Relaxed structures: Cd4HgO5

In Cd4HgO5, one O atom in 15 (next to 6 Cd) was replaced by N, S or Cl. All runs used one cell of 30 atoms, in which the atoms and the lattice relaxed.

Cd4HgO5 (C2/m), relaxed in r2SCAN+D3(BJ)-ATM:
{"group": "C2/m", "cell": {"a": 11.093, "b": 3.34, "c": 8.195, "beta": 119.72}, "sites": [["Cd", "4i", 0.0977, 0.5, 0.3989], ["Cd", "4i", 0.2023, 0, 0.7983], ["Hg", "2a", 0, 0, 0], ["O", "2c", 0, 0, 0.5], ["O", "4i", 0.1053, 0.5, 0.8941], ["O", "4i", 0.202, 0, 0.3061]]}

N substituting for O (next to 6 Cd) in Cd4HgO5 (C2/m), 1 in 15, relaxed in r2SCAN:
{"group": "C2/m", "cell": {"a": 11.148, "b": 10.084, "c": 8.216, "beta": 120.22}, "sites": [["Cd", "4i", 0.0971, 0.5, 0.3984], ["Cd", "4i", 0.2003, 0, 0.7961], ["Cd", "8j", 0.0969, 0.165, 0.4003], ["Cd", "8j", 0.2019, 0.3336, 0.7985], ["Hg", "2a", 0, 0, 0], ["Hg", "4g", 0, 0.3324, 0], ["N", "2c", 0, 0, 0.5], ["O", "4h", 0, 0.3373, 0.5], ["O", "4i", 0.1088, 0.5, 0.9021], ["O", "4i", 0.2018, 0, 0.2999], ["O", "8j", 0.1064, 0.1687, 0.8949], ["O", "8j", 0.1969, 0.3311, 0.3053]]}

N substituting for O (next to 6 Cd) in Cd4HgO5 (C2/m), 1 in 15, relaxed in PBEsol:
{"group": "C2/m", "cell": {"a": 11.107, "b": 10.045, "c": 8.184, "beta": 120.24}, "sites": [["Cd", "4i", 0.0969, 0.5, 0.3981], ["Cd", "4i", 0.1999, 0, 0.7953], ["Cd", "8j", 0.0967, 0.1648, 0.4006], ["Cd", "8j", 0.202, 0.3337, 0.7986], ["Hg", "2a", 0, 0, 0], ["Hg", "4g", 0, 0.3323, 0], ["N", "2c", 0, 0, 0.5], ["O", "4h", 0, 0.3379, 0.5], ["O", "4i", 0.1095, 0.5, 0.9039], ["O", "4i", 0.2011, 0, 0.2985], ["O", "8j", 0.1063, 0.1692, 0.8945], ["O", "8j", 0.1964, 0.3309, 0.3058]]}

N substituting for O (next to 6 Cd) in Cd4HgO5 (C2/m), 1 in 15, relaxed in r2SCAN+D3(BJ)-ATM:
{"group": "C2/m", "cell": {"a": 11.115, "b": 10.052, "c": 8.193, "beta": 120.17}, "sites": [["Cd", "4i", 0.097, 0.5, 0.3983], ["Cd", "4i", 0.2003, 0, 0.7959], ["Cd", "8j", 0.0969, 0.1649, 0.4003], ["Cd", "8j", 0.2019, 0.3336, 0.7984], ["Hg", "2a", 0, 0, 0], ["Hg", "4g", 0, 0.3324, 0], ["N", "2c", 0, 0, 0.5], ["O", "4h", 0, 0.3372, 0.5], ["O", "4i", 0.1088, 0.5, 0.9021], ["O", "4i", 0.202, 0, 0.3004], ["O", "8j", 0.1065, 0.1686, 0.8952], ["O", "8j", 0.197, 0.3311, 0.3054]]}

S substituting for O (next to 6 Cd) in Cd4HgO5 (C2/m), 1 in 15, relaxed in r2SCAN:
{"group": "C2/m", "cell": {"a": 11.248, "b": 10.173, "c": 8.301, "beta": 119.81}, "sites": [["Cd", "4i", 0.1009, 0.5, 0.4039], ["Cd", "4i", 0.216, 0, 0.8223], ["Cd", "8j", 0.1013, 0.177, 0.3875], ["Cd", "8j", 0.1987, 0.332, 0.7957], ["Hg", "2a", 0, 0, 0], ["Hg", "4g", 0, 0.3321, 0], ["O", "4h", 0, 0.3366, 0.5], ["O", "4i", 0.0994, 0.5, 0.8889], ["O", "4i", 0.2031, 0, 0.2979], ["O", "8j", 0.1089, 0.1692, 0.9021], ["O", "8j", 0.2012, 0.3346, 0.3057], ["S", "2c", 0, 0, 0.5]]}

S substituting for O (next to 6 Cd) in Cd4HgO5 (C2/m), 1 in 15, relaxed in PBEsol:
{"group": "C2/m", "cell": {"a": 11.202, "b": 10.133, "c": 8.267, "beta": 119.8}, "sites": [["Cd", "4i", 0.1012, 0.5, 0.4042], ["Cd", "4i", 0.2158, 0, 0.822], ["Cd", "8j", 0.1011, 0.177, 0.3873], ["Cd", "8j", 0.1988, 0.332, 0.7957], ["Hg", "2a", 0, 0, 0], ["Hg", "4g", 0, 0.3322, 0], ["O", "4h", 0, 0.3369, 0.5], ["O", "4i", 0.0991, 0.5, 0.8894], ["O", "4i", 0.2022, 0, 0.2963], ["O", "8j", 0.1088, 0.1695, 0.9018], ["O", "8j", 0.2018, 0.335, 0.3068], ["S", "2c", 0, 0, 0.5]]}

S substituting for O (next to 6 Cd) in Cd4HgO5 (C2/m), 1 in 15, relaxed in r2SCAN+D3(BJ)-ATM:
{"group": "C2/m", "cell": {"a": 11.216, "b": 10.142, "c": 8.277, "beta": 119.78}, "sites": [["Cd", "4i", 0.1011, 0.5, 0.404], ["Cd", "4i", 0.216, 0, 0.8223], ["Cd", "8j", 0.1014, 0.1769, 0.3875], ["Cd", "8j", 0.1986, 0.3319, 0.7955], ["Hg", "2a", 0, 0, 0], ["Hg", "4g", 0, 0.3322, 0], ["O", "4h", 0, 0.3365, 0.5], ["O", "4i", 0.0992, 0.5, 0.8886], ["O", "4i", 0.2032, 0, 0.2982], ["O", "8j", 0.1089, 0.1692, 0.9023], ["O", "8j", 0.2015, 0.3347, 0.3058], ["S", "2c", 0, 0, 0.5]]}

Cl substituting for O (next to 6 Cd) in Cd4HgO5 (C2/m), 1 in 15, relaxed in r2SCAN:
{"group": "C2/m", "cell": {"a": 11.259, "b": 10.159, "c": 8.33, "beta": 119.5}, "sites": [["Cd", "4i", 0.1033, 0.5, 0.4065], ["Cd", "4i", 0.2223, 0, 0.8317], ["Cd", "8j", 0.103, 0.1822, 0.3825], ["Cd", "8j", 0.1982, 0.3317, 0.7942], ["Cl", "2c", 0, 0, 0.5], ["Hg", "2a", 0, 0, 0], ["Hg", "4g", 0, 0.332, 0], ["O", "4h", 0, 0.3314, 0.5], ["O", "4i", 0.0944, 0.5, 0.879], ["O", "4i", 0.2019, 0, 0.3043], ["O", "8j", 0.1069, 0.1668, 0.8966], ["O", "8j", 0.2117, 0.3383, 0.3109]]}

Cl substituting for O (next to 6 Cd) in Cd4HgO5 (C2/m), 1 in 15, relaxed in PBEsol:
{"group": "C2/m", "cell": {"a": 11.211, "b": 10.116, "c": 8.29, "beta": 119.47}, "sites": [["Cd", "4i", 0.1037, 0.5, 0.4069], ["Cd", "4i", 0.2221, 0, 0.8316], ["Cd", "8j", 0.1027, 0.1822, 0.3823], ["Cd", "8j", 0.1982, 0.3317, 0.7941], ["Cl", "2c", 0, 0, 0.5], ["Hg", "2a", 0, 0, 0], ["Hg", "4g", 0, 0.3319, 0], ["O", "4h", 0, 0.3315, 0.5], ["O", "4i", 0.0933, 0.5, 0.8792], ["O", "4i", 0.2014, 0, 0.3032], ["O", "8j", 0.1069, 0.167, 0.8971], ["O", "8j", 0.2122, 0.3387, 0.3113]]}

Cl substituting for O (next to 6 Cd) in Cd4HgO5 (C2/m), 1 in 15, relaxed in r2SCAN+D3(BJ)-ATM:
{"group": "C2/m", "cell": {"a": 11.227, "b": 10.129, "c": 8.306, "beta": 119.49}, "sites": [["Cd", "4i", 0.1034, 0.5, 0.4066], ["Cd", "4i", 0.2223, 0, 0.8316], ["Cd", "8j", 0.1028, 0.1822, 0.3824], ["Cd", "8j", 0.1983, 0.3317, 0.7942], ["Cl", "2c", 0, 0, 0.5], ["Hg", "2a", 0, 0, 0], ["Hg", "4g", 0, 0.3321, 0], ["O", "4h", 0, 0.3314, 0.5], ["O", "4i", 0.0942, 0.5, 0.8787], ["O", "4i", 0.2018, 0, 0.3042], ["O", "8j", 0.107, 0.1668, 0.8968], ["O", "8j", 0.2119, 0.3385, 0.3111]]}
